Relaxed structures: Fe3Cu3Se4

In Fe3Cu3Se4, every Cu atom was replaced by Li, Ni or Ag. Each began in the structure of Fe3Cu3Se4, and the atoms and the lattice relaxed within its symmetry.

Fe3Li3Se4 (Cm), held on the lattice of Fe3Cu3Se4, spin-polarized, relaxed in PBEsol (GPAW):
{"group": "Cm", "cell": {"a": 9.112, "b": 8.624, "c": 4.114, "beta": 92.41}, "sites": [["Fe", "2a", 0.1412, 0.5, 0.7232], ["Fe", "4b", 0.4995, 0.3647, 0.248], ["Li", "2a", 0.3621, 0, 0.7988], ["Li", "4b", 0.2497, 0.2428, 0.9778], ["Se", "2a", 0.2248, 0, 0.2949], ["Se", "2a", 0.2732, 0.5, 0.2437], ["Se", "4b", 0.0001, 0.2686, 0.7439]]}
